Relaxed structures: OsGaAl

In OsGaAl, every Al atom was replaced by In or Tl. Each began in the structure of OsGaAl, and the atoms and the lattice relaxed within its symmetry.

OsGaTl (I4mm), held on the lattice of OsGaAl, relaxed in r2SCAN (VASP):
{"group": "I4mm", "cell": {"a": 3.18, "c": 8.225}, "sites": [["Ga", "2a", 0, 0, 0.6584], ["Os", "2a", 0, 0, 0.0148], ["Tl", "2a", 0, 0, 0.3331]]}

OsGaTl (I4mm), held on the lattice of OsGaAl, relaxed in PBEsol (Quantum ESPRESSO):
{"group": "I4mm", "cell": {"a": 3.174, "c": 8.215}, "sites": [["Ga", "2a", 0, 0, 0.6586], ["Os", "2a", 0, 0, 0.0145], ["Tl", "2a", 0, 0, 0.3332]]}
